Relaxed structures from a DFT study of P on N's site in Si3N4 (P63/m)

They can include metastable forms and reference structures, such as a clean host or a free molecule. Learned potentials proposed many of the starting structures, and made any amorphous part.

A periodic cell (N47PSi36, charge +1, net moment 1 μB), relaxed in HSE06:
84
Lattice="3.8028 -6.5866 5.8122 -7.6055 0 5.8122 -3.8028 -6.5866 -5.8122" pbc="T T T"
N -2.766 -8.763 -2.173
N -6.166 -6.397 -2.171
N -2.418 -4.584 -2.1
N -1.155 -10.915 -0.78
N -8.941 -6.826 -0.767
Si -3.572 -9.304 -0.743
N -5.124 -8.544 -0.711
N -1.468 -6.741 -0.729
Si -6.163 -5.443 -0.723
Si -1.585 -5.013 -0.664
N -4.784 -4.412 -0.711
N -1.358 -1.966 -0.732
Si -0.764 -10.144 0.728
N -2.637 -8.909 0.733
N -7.572 -8.777 0.73
N -0.061 -8.604 0.735
Si -5.984 -8.107 0.728
Si -8.941 -7.73 0.726
Si -1.424 -7.595 0.744
N -6.164 -6.381 0.733
Si -3.993 -3.898 0.738
N -3.783 -2.191 0.713
Si -2.19 -1.521 0.725
N -2.403 -4.569 0.771
Si -2.467 -12.048 2.196
N -3.842 -11.007 2.165
N -1.157 -10.913 2.238
Si -3.579 -9.307 2.202
N -5.135 -8.548 2.174
N -8.949 -6.82 2.221
N -1.48 -6.735 2.212
Si -6.165 -5.442 2.188
Si 1.399 -5.417 2.177
Si -1.578 -5.008 2.215
N -7.537 -4.392 2.227
N -4.79 -4.409 2.182
N 0.023 -4.375 2.19
Si -7.379 -2.67 2.181
Si 0.242 -2.66 2.173
N -1.346 -1.967 2.176
Si -9.069 -5.115 2.391
N -6.245 -11.237 3.54
Si -7.82 -10.497 3.626
Si -0.214 -10.481 3.639
N -2.786 -8.758 3.636
N -0.003 -8.769 3.613
Si -5.988 -8.111 3.635
Si 1.597 -8.117 3.628
Si -1.389 -7.733 3.632
N -6.166 -6.387 3.644
N 1.418 -6.392 3.615
N -2.42 -4.583 3.649
Si -4.002 -3.903 3.635
N -6.575 -2.164 3.626
N -3.765 -2.201 3.616
Si -2.173 -1.532 3.635
Si -5.151 -1.187 3.6
N -7.578 -8.788 3.667
Si -8.967 -7.761 3.667
Si -5.267 -11.713 4.866
N -3.737 -10.982 5.034
Si -3.576 -9.261 5.089
N -5.181 -8.589 5.1
N -1.412 -6.799 5.081
Si 1.335 -5.46 5.065
Si -6.208 -5.418 5.085
Si -1.614 -5.08 5.076
N -7.589 -4.377 5.102
N -4.827 -4.381 5.076
N -0.029 -4.414 5.091
Si -7.371 -2.656 5.086
P -6.426 -11.15 6.533
N -2.771 -8.776 6.538
Si -6.015 -8.081 6.539
Si -1.365 -7.757 6.522
N -6.162 -6.36 6.536
N 1.419 -6.382 6.537
N -2.458 -4.634 6.501
Si -4.019 -3.899 6.528
N -6.558 -2.141 6.535
Si -1.623 -5.099 7.916
N -5.184 -8.584 7.979
N -1.391 -6.812 7.967
N -4.821 -4.386 7.982

A periodic cell (N47PSi36), relaxed in HSE06:
84
Lattice="3.8028 -6.5866 5.8122 -7.6055 0 5.8122 -3.8028 -6.5866 -5.8122" pbc="T T T"
N -2.776 -8.729 -2.179
N -6.166 -6.382 -2.186
N -2.433 -4.611 -2.119
N -1.201 -10.849 -0.791
N -8.822 -6.855 -0.791
Si -3.581 -9.266 -0.737
N -5.155 -8.544 -0.73
N -1.414 -6.762 -0.719
Si -6.196 -5.437 -0.727
Si -1.586 -5.037 -0.684
N -4.808 -4.403 -0.713
N -1.352 -1.951 -0.731
Si -0.531 -10.291 0.727
N -7.566 -8.799 0.724
N -2.764 -8.774 0.731
N -0.039 -8.673 0.741
Si -5.99 -8.107 0.724
Si -8.917 -7.73 0.725
Si -1.421 -7.657 0.742
N -6.166 -6.381 0.727
Si -4 -3.904 0.733
N -3.779 -2.192 0.708
Si -2.191 -1.499 0.72
N -2.413 -4.595 0.758
Si -2.471 -12.01 2.192
N -3.856 -10.985 2.166
N -1.201 -10.839 2.249
Si -3.591 -9.276 2.19
N -5.163 -8.551 2.182
N -8.823 -6.845 2.24
N -1.431 -6.755 2.201
Si -6.202 -5.441 2.183
Si 1.39 -5.414 2.177
Si -1.576 -5.031 2.201
N -7.576 -4.386 2.205
N -4.811 -4.412 2.175
N 0.017 -4.365 2.186
Si -7.386 -2.669 2.18
Si 0.244 -2.644 2.171
N -1.346 -1.954 2.165
Si -9.122 -5.129 2.318
N -6.257 -11.262 3.567
Si -7.825 -10.505 3.633
Si -0.223 -10.477 3.639
N 0.005 -8.766 3.631
N -2.8 -8.737 3.639
Si -5.995 -8.11 3.64
Si 1.599 -8.101 3.632
Si -1.385 -7.736 3.631
N -6.166 -6.382 3.644
N 1.414 -6.375 3.624
N -2.429 -4.619 3.638
Si -4.004 -3.922 3.624
N -6.569 -2.162 3.624
N -3.756 -2.227 3.582
Si -2.182 -1.521 3.622
Si -5.127 -1.197 3.593
N -7.567 -8.808 3.679
Si -8.939 -7.769 3.67
Si -5.319 -11.73 4.943
N -3.775 -10.976 5.056
Si -3.589 -9.26 5.089
N -5.184 -8.579 5.104
N -1.401 -6.796 5.08
Si -6.217 -5.42 5.085
Si 1.327 -5.422 5.068
Si -1.615 -5.078 5.079
N -7.595 -4.371 5.098
N -4.826 -4.391 5.073
N -0.045 -4.387 5.088
Si -7.366 -2.65 5.087
P -6.695 -11.804 6.538
N -2.775 -8.769 6.537
Si -6.018 -8.09 6.543
Si -1.364 -7.755 6.521
N -6.176 -6.364 6.539
N 1.407 -6.357 6.535
N -2.462 -4.654 6.511
Si -4.018 -3.91 6.528
N -6.543 -2.144 6.533
Si -1.625 -5.099 7.939
N -5.182 -8.57 7.987
N -1.38 -6.814 7.966
N -4.824 -4.39 7.981

A periodic cell (N47PSi36, charge -1, net moment 1 μB), relaxed in HSE06:
84
Lattice="3.8028 -6.5866 5.8122 -7.6055 0 5.8122 -3.8028 -6.5866 -5.8122" pbc="T T T"
N -2.784 -8.733 -2.164
N -6.143 -6.38 -2.197
N -2.429 -4.591 -2.094
N -8.739 -6.856 -0.912
N -1.171 -10.871 -0.774
Si -3.602 -9.26 -0.727
N -5.185 -8.553 -0.729
N -1.427 -6.772 -0.67
Si -6.209 -5.439 -0.734
Si -1.585 -5.048 -0.672
N -4.817 -4.402 -0.716
N -1.35 -1.951 -0.735
Si -0.38 -10.374 0.728
N -7.626 -8.733 0.725
N -2.81 -8.75 0.739
Si -6.036 -8.103 0.724
Si -9.006 -7.574 0.726
N -6.164 -6.372 0.724
Si -4.007 -3.908 0.73
N -3.784 -2.194 0.692
Si -2.19 -1.503 0.717
N -0.047 -8.689 0.758
Si -1.435 -7.689 0.768
N -2.417 -4.594 0.768
Si -2.451 -12.002 2.184
N -3.851 -10.99 2.16
N -1.167 -10.851 2.234
Si -3.613 -9.275 2.185
N -5.191 -8.559 2.18
N -1.437 -6.761 2.212
Si -6.219 -5.445 2.184
Si 1.393 -5.411 2.179
Si -1.578 -5.039 2.206
N -7.59 -4.385 2.204
N -4.821 -4.418 2.171
N 0.013 -4.371 2.193
Si -7.396 -2.675 2.175
Si 0.251 -2.647 2.169
N -1.344 -1.957 2.162
N -8.74 -6.843 2.365
Si -9.126 -5.166 2.353
N -6.252 -11.249 3.542
N -3.752 -2.243 3.531
Si -5.119 -1.207 3.536
Si -7.82 -10.515 3.641
Si -0.221 -10.48 3.637
N -0.003 -8.763 3.638
N -2.814 -8.741 3.635
Si -6.006 -8.113 3.644
Si 1.594 -8.102 3.633
Si -1.397 -7.74 3.631
N 1.415 -6.373 3.625
N -2.435 -4.625 3.636
Si -4.009 -3.928 3.616
N -6.571 -2.166 3.611
Si -2.188 -1.522 3.615
N -7.565 -8.826 3.721
Si -8.931 -7.785 3.727
N -6.14 -6.382 3.651
Si -5.321 -11.769 4.907
N -3.787 -10.978 5.049
Si -3.602 -9.27 5.086
N -5.19 -8.579 5.109
N -1.42 -6.791 5.07
Si -6.21 -5.418 5.088
Si 1.339 -5.415 5.073
Si -1.624 -5.069 5.08
N -7.595 -4.379 5.096
N -4.831 -4.375 5.072
N -0.046 -4.388 5.09
Si -7.358 -2.654 5.088
P -6.639 -12.056 6.538
N -2.781 -8.78 6.528
Si -6.035 -8.094 6.545
Si -1.374 -7.762 6.494
N -6.172 -6.363 6.542
N 1.401 -6.362 6.532
N -2.477 -4.612 6.501
Si -4.043 -3.843 6.529
N -6.543 -2.17 6.533
N -1.401 -6.813 7.914
Si -1.629 -5.093 7.92
N -5.19 -8.569 7.986
N -4.83 -4.379 7.983

A periodic cell (N47PSi36, charge -2), relaxed in HSE06:
84
Lattice="3.8028 -6.5866 5.8122 -7.6055 0 5.8122 -3.8028 -6.5866 -5.8122" pbc="T T T"
N -6.17 -6.348 -2.255
N -2.795 -8.685 -2.187
N -2.405 -4.602 -2.074
Si -3.975 -3.851 -2.05
N -1.143 -10.776 -1.019
N -8.856 -6.838 -0.8
Si -6.209 -5.436 -0.789
Si -3.599 -9.252 -0.746
N -5.17 -8.515 -0.746
N -1.395 -6.765 -0.715
Si -1.558 -5.045 -0.665
N -1.358 -2.007 -0.724
N -4.8 -4.437 -0.642
Si -0.893 -10.405 0.728
N -7.578 -8.782 0.692
N -0.123 -8.765 0.741
N -2.801 -8.725 0.727
Si -6 -8.084 0.708
Si -8.938 -7.706 0.718
Si -1.411 -7.673 0.747
N -6.203 -6.365 0.71
N -3.819 -2.266 0.741
Si -2.228 -1.59 0.723
N -2.398 -4.615 0.78
Si -4.01 -3.964 0.78
Si -2.351 -11.885 1.986
N -3.839 -10.963 2.154
Si -3.598 -9.268 2.188
N -5.164 -8.52 2.17
N -8.848 -6.818 2.23
N -1.418 -6.761 2.212
Si -6.244 -5.441 2.179
Si 1.424 -5.434 2.221
Si -1.546 -5.037 2.218
N -4.824 -4.452 2.21
N -7.614 -4.38 2.204
N 0.044 -4.374 2.19
Si -7.425 -2.662 2.181
Si 0.242 -2.652 2.176
N -1.365 -2.014 2.169
Si -9.189 -5.106 2.299
N -1.145 -10.767 2.477
N -6.223 -11.24 3.521
Si -7.773 -10.471 3.508
N -7.556 -8.768 3.588
Si -5.994 -8.093 3.63
Si -1.384 -7.735 3.649
N -6.18 -6.373 3.649
N -2.42 -4.625 3.64
Si -3.995 -3.928 3.625
N -6.583 -2.163 3.621
N -3.767 -2.227 3.585
Si -2.194 -1.467 3.597
Si -5.135 -1.188 3.588
N -2.831 -8.701 3.651
N 0.025 -8.722 3.72
Si 1.604 -8.036 3.667
Si -8.939 -7.756 3.658
N 1.462 -6.332 3.685
Si -5.369 -11.707 4.95
N -3.8 -10.972 5.057
Si -3.618 -9.257 5.091
N -5.223 -8.589 5.109
N -1.426 -6.797 5.096
Si -6.208 -5.446 5.113
Si -1.576 -5.073 5.077
N -7.569 -4.382 5.122
N -4.816 -4.413 5.059
N -0.035 -4.364 5.073
Si -7.367 -2.66 5.091
Si 1.447 -5.296 5.262
P -6.79 -11.728 6.53
N -2.803 -8.765 6.541
Si -1.365 -7.773 6.523
N 1.325 -6.511 6.526
N -2.435 -4.631 6.496
Si -3.995 -3.903 6.482
N -6.548 -2.142 6.534
Si -6.116 -8.162 6.556
N -6.205 -6.406 6.56
Si -1.575 -5.094 7.918
N -4.803 -4.396 7.891
N -5.222 -8.576 8
N -1.405 -6.821 7.957

A periodic cell (N47PSi36, charge -3, net moment 1 μB), relaxed in HSE06:
84
Lattice="3.8028 -6.5866 5.8122 -7.6055 0 5.8122 -3.8028 -6.5866 -5.8122" pbc="T T T"
N -2.777 -8.706 -2.196
N -6.152 -6.374 -2.197
N -2.466 -4.66 -2.208
N -8.711 -6.864 -0.792
Si -1.605 -5.066 -0.785
N -1.17 -10.783 -0.741
Si -3.564 -9.241 -0.737
N -5.161 -8.539 -0.735
N -1.393 -6.787 -0.725
Si -6.241 -5.416 -0.733
N -4.824 -4.388 -0.715
N -1.369 -1.991 -0.725
P -11.023 -6.109 0.538
N -7.569 -8.796 0.728
N -0.006 -8.757 0.736
N -2.812 -8.71 0.731
Si -6.003 -8.09 0.726
Si -8.951 -7.695 0.731
Si -1.372 -7.74 0.719
N -6.161 -6.366 0.725
N -2.418 -4.623 0.719
Si -4.007 -3.911 0.726
N -3.776 -2.187 0.723
Si -2.183 -1.472 0.719
Si -0.095 -10.564 0.821
Si -9.384 -5.029 1.894
Si -2.447 -11.967 2.192
Si -5.424 -11.661 2.233
N -3.849 -10.959 2.185
N -1.178 -10.817 2.248
Si -3.583 -9.254 2.187
N -5.165 -8.536 2.185
N -8.795 -6.791 2.211
N -1.406 -6.786 2.18
Si -6.293 -5.411 2.18
Si 1.402 -5.423 2.193
Si -1.58 -5.066 2.171
N -7.638 -4.36 2.189
N -4.828 -4.42 2.175
N 0.009 -4.387 2.198
Si -7.391 -2.678 2.19
Si 0.252 -2.669 2.169
N -1.343 -1.963 2.16
Si -0.208 -10.486 3.622
N -7.566 -8.788 3.649
N -2.801 -8.717 3.645
Si -5.997 -8.095 3.643
Si 1.606 -8.084 3.646
Si -8.926 -7.72 3.617
Si -1.376 -7.736 3.633
N -6.167 -6.368 3.643
N -2.426 -4.645 3.632
Si -4.007 -3.94 3.619
N -6.554 -2.167 3.642
N -3.749 -2.243 3.572
Si -2.182 -1.511 3.617
Si -5.113 -1.185 3.619
N -6.249 -11.244 3.685
Si -7.815 -10.495 3.686
N 0.015 -8.755 3.652
N 1.411 -6.354 3.66
N -3.803 -10.972 5.045
Si -3.593 -9.279 5.095
N -5.159 -8.527 5.101
N -1.409 -6.787 5.087
Si -6.224 -5.427 5.093
Si 1.378 -5.362 5.099
Si -1.602 -5.066 5.103
N -7.607 -4.387 5.083
N -4.807 -4.417 5.086
N -0.035 -4.361 5.085
Si -7.364 -2.672 5.094
Si -5.456 -11.763 5.259
N -2.771 -8.75 6.543
Si -1.362 -7.74 6.538
N 1.292 -6.341 6.546
N -6.476 -2.299 6.539
Si -6.024 -8.127 6.558
N -6.187 -6.372 6.55
N -2.444 -4.646 6.558
Si -4.013 -3.899 6.553
N -5.135 -8.471 8.015
N -1.394 -6.802 7.991
N -4.806 -4.407 8.008

A periodic cell (N47PSi36, charge -4), relaxed in HSE06:
84
Lattice="3.8028 -6.5866 5.8122 -7.6055 0 5.8122 -3.8028 -6.5866 -5.8122" pbc="T T T"
N -2.825 -8.545 -2.252
Si -5.923 -8.128 -2.127
N -6.155 -6.403 -2.14
N -2.407 -4.653 -2.087
Si -3.964 -3.938 -2.089
N -1.579 -10.443 -1.045
Si -3.227 -9.464 -0.786
N -8.776 -6.83 -0.775
N -5.067 -8.611 -0.716
N -1.326 -6.786 -0.687
Si -6.224 -5.42 -0.707
Si -1.562 -5.067 -0.694
N -1.365 -1.958 -0.694
N -4.79 -4.425 -0.638
N -7.539 -8.774 0.726
Si -5.925 -8.112 0.695
Si -1.313 -7.777 0.742
Si -8.908 -7.691 0.714
N 0.07 -8.806 0.764
N -2.743 -8.728 0.757
N -6.166 -6.375 0.75
N -2.387 -4.623 0.791
Si -3.983 -3.93 0.78
N -3.795 -2.211 0.754
Si -2.222 -1.489 0.765
Si 0.048 -10.576 1.126
Si -9.328 -4.94 1.908
N -8.943 -6.712 2.141
Si -2.46 -12.002 2.244
Si -5.421 -11.617 2.228
N -3.832 -10.955 2.202
Si -3.554 -9.253 2.18
N -5.125 -8.511 2.189
N -1.334 -6.791 2.196
Si -6.27 -5.408 2.191
Si 1.431 -5.39 2.231
Si -1.527 -5.064 2.221
N -4.815 -4.421 2.216
N -7.614 -4.337 2.197
N 0.048 -4.341 2.221
Si -7.364 -2.656 2.195
Si 0.249 -2.603 2.166
N -1.364 -1.982 2.174
N -1.165 -10.876 2.383
N -6.227 -11.089 3.639
N -7.581 -8.684 3.589
N -2.78 -8.707 3.644
Si -5.986 -8.079 3.629
Si -1.348 -7.748 3.649
Si -8.965 -7.634 3.594
N 1.432 -6.383 3.64
Si -3.976 -3.929 3.645
N -6.545 -2.155 3.649
N -3.732 -2.23 3.605
Si -5.099 -1.168 3.632
Si -7.864 -10.394 3.678
N 0.034 -8.785 3.683
Si 1.613 -8.089 3.653
N -6.165 -6.346 3.657
N -2.41 -4.663 3.657
N -3.756 -10.958 5.018
Si -3.567 -9.274 5.086
N -5.144 -8.518 5.099
N -1.421 -6.815 5.1
Si -6.203 -5.404 5.11
Si 1.577 -5.409 5.137
Si -1.564 -5.086 5.125
N -0.005 -4.489 5.139
N -7.575 -4.36 5.128
N -4.793 -4.396 5.094
Si -7.364 -2.641 5.1
Si -5.471 -11.708 5.244
P -7.583 -12.404 5.813
N -2.766 -8.739 6.55
N -2.437 -4.653 6.55
Si -3.978 -3.889 6.547
N -6.513 -2.172 6.524
Si -5.981 -8.079 6.558
Si -1.355 -7.728 6.559
N 1.227 -6.392 6.633
N -6.16 -6.347 6.566
N -5.127 -8.502 8.012
N -1.416 -6.781 8.015
N -4.785 -4.373 7.97

A periodic cell (N47PSi36, charge +4), relaxed in HSE06:
84
Lattice="3.8028 -6.5866 5.8122 -7.6055 0 5.8122 -3.8028 -6.5866 -5.8122" pbc="T T T"
N -2.728 -8.796 -2.175
N -6.163 -6.39 -2.171
N -2.402 -4.577 -2.208
Si -3.587 -9.279 -0.776
N -1.465 -6.714 -0.759
N -4.785 -4.411 -0.769
N -5.111 -8.527 -0.706
N -9.015 -6.786 -0.716
Si -6.165 -5.441 -0.718
Si -1.571 -4.981 -0.715
N -1.361 -1.987 -0.74
N -0.906 -11.11 -0.567
P 0.104 -12.144 0.708
Si -1.053 -9.912 0.721
N -2.561 -8.93 0.731
N -7.565 -8.778 0.748
N -0.025 -8.629 0.712
Si -5.984 -8.098 0.729
Si -8.945 -7.77 0.721
Si -1.327 -7.495 0.73
N -6.168 -6.378 0.724
N -2.402 -4.554 0.729
Si -4.006 -3.901 0.72
N -3.798 -2.198 0.707
Si -2.196 -1.594 0.723
N -0.91 -11.111 2.004
N -7.566 -4.374 2.136
Si -2.512 -12.123 2.184
Si -5.385 -11.659 2.152
N -3.774 -10.976 2.189
Si -3.592 -9.27 2.235
N -5.126 -8.531 2.174
N -9.029 -6.784 2.165
N -1.464 -6.712 2.21
Si -6.162 -5.435 2.173
Si 1.406 -5.42 2.176
Si -1.582 -4.976 2.2
N -4.795 -4.397 2.179
N 0.033 -4.381 2.19
Si 0.252 -2.678 2.163
Si -7.37 -2.638 2.167
N -1.334 -1.969 2.18
Si -9.065 -5.09 2.29
N -6.196 -11.196 3.638
Si -7.755 -10.48 3.627
Si -0.164 -10.476 3.621
N -2.741 -8.783 3.637
N -0.007 -8.776 3.563
Si -5.984 -8.084 3.637
Si 1.612 -8.134 3.614
Si -8.977 -7.73 3.643
Si -1.372 -7.708 3.635
N -6.192 -6.371 3.629
N 1.437 -6.402 3.618
Si -4.002 -3.889 3.643
N -6.574 -2.153 3.618
N -3.776 -2.173 3.649
Si -2.174 -1.541 3.636
Si -5.165 -1.161 3.612
N -7.591 -8.771 3.672
N -2.4 -4.546 3.653
Si -5.269 -11.684 4.98
N -3.762 -10.965 5.111
Si -3.566 -9.231 5.102
N -5.176 -8.587 5.086
N -1.368 -6.77 5.081
Si 1.283 -5.541 5.072
Si -6.198 -5.411 5.081
Si -1.597 -5.052 5.085
N -7.58 -4.373 5.061
N -4.803 -4.395 5.094
N 0.031 -4.392 5.101
Si -7.362 -2.663 5.075
N -2.764 -8.733 6.536
Si -5.974 -8.072 6.53
Si -1.353 -7.728 6.531
N -6.182 -6.361 6.536
N 1.381 -6.435 6.536
N -2.405 -4.597 6.542
Si -3.999 -3.908 6.547
N -6.544 -2.184 6.529
N -5.186 -8.6 7.967
N -1.356 -6.777 7.99
N -4.787 -4.41 8.03

A periodic cell (N47PSi36, charge +4), relaxed in DD-RSH-CAM:
84
Lattice="3.8028 -6.5866 5.8122 -7.6055 0 5.8122 -3.8028 -6.5866 -5.8122" pbc="T T T"
N -2.734 -8.796 -2.173
N -6.162 -6.386 -2.172
N -2.396 -4.582 -2.201
Si -3.594 -9.283 -0.777
N -1.461 -6.717 -0.757
N -4.774 -4.41 -0.77
N -5.116 -8.528 -0.706
N -9.009 -6.793 -0.721
Si -6.155 -5.437 -0.72
Si -1.566 -4.986 -0.708
N -1.364 -1.983 -0.74
N -0.913 -11.098 -0.561
P 0.09 -12.121 0.708
Si -1.055 -9.901 0.722
N -2.564 -8.932 0.731
N -7.566 -8.776 0.747
N -0.031 -8.618 0.714
Si -5.986 -8.095 0.729
Si -8.947 -7.77 0.722
Si -1.335 -7.496 0.731
N -6.162 -6.374 0.723
N -2.396 -4.559 0.733
Si -3.997 -3.902 0.721
N -3.797 -2.199 0.706
Si -2.199 -1.587 0.722
N -0.915 -11.1 1.999
Si -5.389 -11.669 2.143
N -7.562 -4.376 2.14
Si -2.514 -12.121 2.183
N -3.78 -10.981 2.186
Si -3.599 -9.276 2.235
N -5.131 -8.532 2.175
N -9.022 -6.791 2.173
N -1.461 -6.714 2.21
Si -6.153 -5.431 2.171
Si 1.41 -5.413 2.177
Si -1.577 -4.981 2.204
N -4.786 -4.396 2.178
N 0.034 -4.377 2.191
Si 0.247 -2.674 2.162
Si -7.376 -2.639 2.167
N -1.338 -1.967 2.179
Si -9.046 -5.104 2.316
N -6.193 -11.204 3.631
Si -7.749 -10.48 3.628
Si -0.154 -10.474 3.621
N -2.748 -8.786 3.635
N -0.005 -8.776 3.565
Si -5.985 -8.078 3.639
Si 1.611 -8.126 3.615
Si -8.979 -7.739 3.648
Si -1.376 -7.715 3.633
N -6.187 -6.365 3.629
N 1.435 -6.395 3.62
Si -3.996 -3.891 3.643
N -6.578 -2.157 3.616
N -3.775 -2.176 3.645
Si -2.176 -1.537 3.634
Si -5.168 -1.171 3.609
N -7.588 -8.773 3.674
N -2.398 -4.552 3.652
Si -5.252 -11.699 4.954
N -3.758 -10.967 5.104
Si -3.571 -9.232 5.101
N -5.178 -8.581 5.088
N -1.373 -6.778 5.079
Si 1.279 -5.538 5.074
Si -6.194 -5.405 5.082
Si -1.6 -5.061 5.083
N -7.579 -4.371 5.064
N -4.799 -4.391 5.093
N 0.025 -4.395 5.101
Si -7.366 -2.66 5.075
N -2.768 -8.74 6.534
Si -5.978 -8.064 6.531
Si -1.357 -7.736 6.529
N -6.18 -6.354 6.537
N 1.373 -6.43 6.536
N -2.408 -4.604 6.537
Si -3.995 -3.907 6.545
N -6.547 -2.18 6.53
N -5.189 -8.592 7.967
N -1.36 -6.786 7.987
N -4.782 -4.406 8.031

A periodic cell (N47PSi36, charge +3, net moment 1 μB), relaxed in DD-RSH-CAM:
84
Lattice="3.8028 -6.5866 5.8122 -7.6055 0 5.8122 -3.8028 -6.5866 -5.8122" pbc="T T T"
N -2.732 -8.796 -2.18
N -6.172 -6.391 -2.158
N -2.442 -4.585 -2.186
Si -3.577 -9.288 -0.772
N -8.928 -6.832 -0.756
N -1.46 -6.728 -0.757
N -5.106 -8.534 -0.706
Si -6.189 -5.434 -0.713
Si -1.589 -4.993 -0.714
N -4.808 -4.402 -0.725
N -1.364 -1.977 -0.728
N -0.87 -11.066 -0.574
N -2.563 -8.944 0.726
N -7.548 -8.793 0.74
N -0.032 -8.643 0.729
Si -5.974 -8.096 0.73
Si -8.926 -7.788 0.707
Si -1.34 -7.529 0.726
N -6.179 -6.378 0.731
N -2.409 -4.571 0.736
Si -4.008 -3.903 0.735
N -3.793 -2.199 0.719
Si -2.197 -1.559 0.735
Si -1.036 -9.958 0.805
N -7.615 -4.388 2.146
Si -2.468 -12.071 2.211
N -3.806 -10.995 2.176
N -1.101 -10.939 2.193
Si -3.594 -9.298 2.236
N -5.122 -8.526 2.175
N -9.001 -6.802 2.156
N -1.461 -6.729 2.203
Si -6.192 -5.431 2.175
Si 1.41 -5.414 2.185
Si -1.577 -4.997 2.194
N -4.81 -4.404 2.188
N 0.031 -4.381 2.187
Si -7.395 -2.653 2.17
Si 0.247 -2.675 2.16
N -1.336 -1.97 2.184
Si -9.126 -5.111 2.305
N -6.197 -11.203 3.567
Si -7.744 -10.466 3.609
Si -0.221 -10.459 3.642
N -2.773 -8.769 3.645
N -0.006 -8.757 3.604
Si -5.981 -8.077 3.637
Si 1.602 -8.119 3.632
Si -8.978 -7.737 3.638
Si -1.387 -7.719 3.637
N -6.199 -6.365 3.634
N 1.459 -6.383 3.635
N -2.394 -4.573 3.645
Si -3.994 -3.912 3.64
N -6.579 -2.174 3.615
N -3.762 -2.203 3.632
Si -2.172 -1.532 3.638
Si -5.153 -1.198 3.589
N -7.584 -8.761 3.66
Si -5.312 -11.709 4.939
N -3.794 -10.977 5.096
Si -3.589 -9.25 5.101
N -5.19 -8.578 5.094
N -1.383 -6.786 5.081
Si 1.337 -5.524 5.1
Si -6.208 -5.409 5.087
Si -1.579 -5.07 5.072
N -7.595 -4.375 5.067
N -4.806 -4.402 5.09
N 0.047 -4.402 5.093
Si -7.374 -2.664 5.076
P -7.193 -12.149 6.197
N -2.779 -8.76 6.537
Si -5.993 -8.073 6.54
Si -1.366 -7.752 6.524
N -6.185 -6.358 6.543
N -2.406 -4.619 6.512
Si -3.988 -3.919 6.535
N -6.539 -2.19 6.524
N 1.4 -6.409 6.561
Si -1.587 -5.1 7.93
N -5.199 -8.587 7.979
N -1.38 -6.808 7.974
N -4.789 -4.401 8.016

A periodic cell (N47PSi36, charge +2), relaxed in DD-RSH-CAM:
84
Lattice="3.8028 -6.5866 5.8122 -7.6055 0 5.8122 -3.8028 -6.5866 -5.8122" pbc="T T T"
N -2.743 -8.768 -2.185
N -6.16 -6.386 -2.173
N -2.441 -4.581 -2.132
Si -3.577 -9.29 -0.776
N -8.872 -6.851 -0.765
N -1.446 -6.727 -0.751
N -1.025 -10.949 -0.673
N -5.106 -8.527 -0.713
Si -6.206 -5.431 -0.72
Si -1.587 -4.992 -0.696
N -4.821 -4.392 -0.728
N -1.357 -1.967 -0.734
Si -1.05 -9.973 0.746
N -2.581 -8.926 0.728
N -7.536 -8.808 0.733
N -0.039 -8.651 0.727
Si -5.972 -8.094 0.726
Si -8.898 -7.783 0.706
Si -1.347 -7.536 0.729
N -6.179 -6.376 0.729
Si -4.012 -3.904 0.732
N -3.788 -2.197 0.712
Si -2.194 -1.538 0.724
N -2.413 -4.577 0.752
Si -2.456 -12.061 2.194
N -3.81 -10.996 2.173
N -1.099 -10.915 2.172
Si -3.591 -9.297 2.23
N -5.119 -8.524 2.173
N -8.93 -6.808 2.168
N -1.455 -6.729 2.205
Si -6.213 -5.424 2.178
Si 1.408 -5.411 2.179
Si -1.576 -4.997 2.203
N -7.615 -4.382 2.171
N -4.815 -4.405 2.184
N 0.029 -4.372 2.187
Si -7.393 -2.663 2.172
Si 0.252 -2.662 2.157
N -1.334 -1.962 2.173
Si -9.173 -5.075 2.297
N -6.228 -11.229 3.565
Si -7.782 -10.477 3.631
Si -0.219 -10.457 3.639
N -2.775 -8.769 3.644
N -0.003 -8.753 3.606
Si -5.984 -8.081 3.634
Si 1.602 -8.108 3.628
Si -8.959 -7.739 3.637
Si -1.387 -7.723 3.637
N -6.191 -6.367 3.636
N 1.448 -6.378 3.626
N -2.403 -4.586 3.649
Si -3.996 -3.918 3.634
N -6.574 -2.167 3.615
N -3.752 -2.214 3.615
Si -2.169 -1.526 3.629
Si -5.138 -1.202 3.593
N -7.575 -8.769 3.654
Si -5.346 -11.726 4.945
N -3.808 -10.982 5.08
Si -3.592 -9.264 5.099
N -5.189 -8.576 5.095
N -1.393 -6.792 5.081
Si 1.365 -5.479 5.081
Si -6.209 -5.409 5.085
Si -1.583 -5.076 5.076
N -7.591 -4.369 5.084
N -4.805 -4.402 5.087
N 0.022 -4.403 5.087
Si -7.367 -2.655 5.076
P -6.873 -12.087 6.513
N -2.78 -8.763 6.535
Si -6.003 -8.078 6.537
Si -1.366 -7.754 6.524
N -6.19 -6.36 6.539
N 1.412 -6.392 6.542
N -2.413 -4.637 6.513
Si -3.987 -3.926 6.536
N -6.531 -2.172 6.523
Si -1.596 -5.102 7.939
N -5.197 -8.583 7.977
N -1.372 -6.811 7.974
N -4.799 -4.393 8.003
